Relaxed structures: Ti3TaC3

Biaxial strain was applied to Ti3TaC3 in the (010) plane. Positive strain is tensile. Indices refer to the conventional cell of the ordered crystal (Cmcm). The atoms and the rest of the lattice relaxed, so that the only stress is the imposed one.

Ti3TaC3 (Cmcm), -1.6% biaxial strain in the (010) plane, relaxed in r2SCAN:
{"group": "Cmcm", "cell": {"a": 8.572, "b": 8.719, "c": 4.258}, "sites": [["C", "4c", 0, 0.1274, 0.25], ["C", "8g", 0.2497, 0.3742, 0.25], ["Ta", "4c", 0, 0.3756, 0.25], ["Ti", "4c", 0, 0.116, 0.75], ["Ti", "8g", 0.2411, 0.1253, 0.25]]}

Ti3TaC3 (Cmcm), -1.6% biaxial strain in the (010) plane, relaxed in PBEsol:
{"group": "Cmcm", "cell": {"a": 8.518, "b": 8.654, "c": 4.222}, "sites": [["C", "4c", 0, 0.1271, 0.25], ["C", "8g", 0.2498, 0.1256, 0.75], ["Ta", "4c", 0, 0.3748, 0.25], ["Ti", "4c", 0, 0.1163, 0.75], ["Ti", "8g", 0.2416, 0.1252, 0.25]]}

Ti3TaC3 (Cmcm), -1.6% biaxial strain in the (010) plane, relaxed in HSE06:
{"group": "Cmcm", "cell": {"a": 8.534, "b": 8.69, "c": 4.232}, "sites": [["C", "4c", 0, 0.1266, 0.25], ["C", "8g", 0.2498, 0.1259, 0.75], ["Ta", "4c", 0, 0.3751, 0.25], ["Ti", "4c", 0, 0.1157, 0.75], ["Ti", "8g", 0.2407, 0.1252, 0.25]]}

Ti3TaC3 (Cmcm), -0.8% biaxial strain in the (010) plane, relaxed in r2SCAN:
{"group": "Cmcm", "cell": {"a": 8.642, "b": 8.674, "c": 4.292}, "sites": [["C", "4c", 0, 0.1278, 0.25], ["C", "8g", 0.2496, 0.3742, 0.25], ["Ta", "4c", 0, 0.3771, 0.25], ["Ti", "4c", 0, 0.1165, 0.75], ["Ti", "8g", 0.24, 0.1255, 0.25]]}

Ti3TaC3 (Cmcm), -0.8% biaxial strain in the (010) plane, relaxed in PBEsol:
{"group": "Cmcm", "cell": {"a": 8.587, "b": 8.613, "c": 4.257}, "sites": [["C", "4c", 0, 0.1274, 0.25], ["C", "8g", 0.25, 0.1256, 0.75], ["Ta", "4c", 0, 0.3761, 0.25], ["Ti", "4c", 0, 0.1168, 0.75], ["Ti", "8g", 0.2405, 0.1253, 0.25]]}

Ti3TaC3 (Cmcm), -0.8% biaxial strain in the (010) plane, relaxed in HSE06:
{"group": "Cmcm", "cell": {"a": 8.604, "b": 8.646, "c": 4.267}, "sites": [["C", "4c", 0, 0.1269, 0.25], ["C", "8g", 0.2499, 0.1259, 0.75], ["Ta", "4c", 0, 0.3767, 0.25], ["Ti", "4c", 0, 0.1162, 0.75], ["Ti", "8g", 0.2396, 0.1254, 0.25]]}

Ti3TaC3 (Cmcm), +0.8% biaxial strain in the (010) plane, relaxed in r2SCAN:
{"group": "Cmcm", "cell": {"a": 8.781, "b": 8.587, "c": 4.361}, "sites": [["C", "4c", 0, 0.1285, 0.25], ["C", "8g", 0.2495, 0.3742, 0.25], ["Ta", "4c", 0, 0.3798, 0.25], ["Ti", "4c", 0, 0.1175, 0.75], ["Ti", "8g", 0.238, 0.1258, 0.25]]}

Ti3TaC3 (Cmcm), +0.8% biaxial strain in the (010) plane, relaxed in PBEsol:
{"group": "Cmcm", "cell": {"a": 8.726, "b": 8.531, "c": 4.325}, "sites": [["C", "4c", 0, 0.1281, 0.25], ["C", "8g", 0.2498, 0.3745, 0.25], ["Ta", "4c", 0, 0.3788, 0.25], ["Ti", "4c", 0, 0.1179, 0.75], ["Ti", "8g", 0.2384, 0.1257, 0.25]]}

Ti3TaC3 (Cmcm), +0.8% biaxial strain in the (010) plane, relaxed in HSE06:
{"group": "Cmcm", "cell": {"a": 8.742, "b": 8.559, "c": 4.336}, "sites": [["C", "4c", 0, 0.1276, 0.25], ["C", "8g", 0.2499, 0.1259, 0.75], ["Ta", "4c", 0, 0.3794, 0.25], ["Ti", "4c", 0, 0.1172, 0.75], ["Ti", "8g", 0.2376, 0.1257, 0.25]]}

Ti3TaC3 (Cmcm), +1.6% biaxial strain in the (010) plane, relaxed in r2SCAN:
{"group": "Cmcm", "cell": {"a": 8.851, "b": 8.544, "c": 4.396}, "sites": [["C", "4c", 0, 0.1289, 0.25], ["C", "8g", 0.2495, 0.3743, 0.25], ["Ta", "4c", 0, 0.3812, 0.25], ["Ti", "4c", 0, 0.1181, 0.75], ["Ti", "8g", 0.237, 0.126, 0.25]]}

Ti3TaC3 (Cmcm), +1.6% biaxial strain in the (010) plane, relaxed in PBEsol:
{"group": "Cmcm", "cell": {"a": 8.795, "b": 8.492, "c": 4.36}, "sites": [["C", "4c", 0, 0.1284, 0.25], ["C", "8g", 0.2497, 0.3745, 0.25], ["Ta", "4c", 0, 0.38, 0.25], ["Ti", "4c", 0, 0.1184, 0.75], ["Ti", "8g", 0.2375, 0.1259, 0.25]]}

Ti3TaC3 (Cmcm), +1.6% biaxial strain in the (010) plane, relaxed in HSE06:
{"group": "Cmcm", "cell": {"a": 8.812, "b": 8.516, "c": 4.37}, "sites": [["C", "4c", 0, 0.128, 0.25], ["C", "8g", 0.2499, 0.1259, 0.75], ["Ta", "4c", 0, 0.3808, 0.25], ["Ti", "4c", 0, 0.1177, 0.75], ["Ti", "8g", 0.2367, 0.1259, 0.25]]}

Ti3TaC3 (Cmcm), +1.6% biaxial strain in the (010) plane, other dimensions held, relaxed in r2SCAN:
{"group": "Cmcm", "cell": {"a": 8.851, "b": 8.63, "c": 4.396}, "sites": [["C", "4c", 0, 0.1288, 0.25], ["C", "8g", 0.2491, 0.3743, 0.25], ["Ta", "4c", 0, 0.3796, 0.25], ["Ti", "4c", 0, 0.1169, 0.75], ["Ti", "8g", 0.2374, 0.1259, 0.25]]}

Ti3TaC3 (Cmcm), +1.6% biaxial strain in the (010) plane, other dimensions held, relaxed in PBEsol:
{"group": "Cmcm", "cell": {"a": 8.795, "b": 8.571, "c": 4.36}, "sites": [["C", "4c", 0, 0.1283, 0.25], ["C", "8g", 0.2494, 0.3745, 0.25], ["Ta", "4c", 0, 0.3786, 0.25], ["Ti", "4c", 0, 0.1173, 0.75], ["Ti", "8g", 0.2378, 0.1258, 0.25]]}

Ti3TaC3 (Cmcm), +1.6% biaxial strain in the (010) plane, other dimensions held, relaxed in HSE06:
{"group": "Cmcm", "cell": {"a": 8.812, "b": 8.602, "c": 4.37}, "sites": [["C", "4c", 0, 0.1279, 0.25], ["C", "8g", 0.2497, 0.3742, 0.25], ["Ta", "4c", 0, 0.3793, 0.25], ["Ti", "4c", 0, 0.1166, 0.75], ["Ti", "8g", 0.237, 0.1258, 0.25]]}
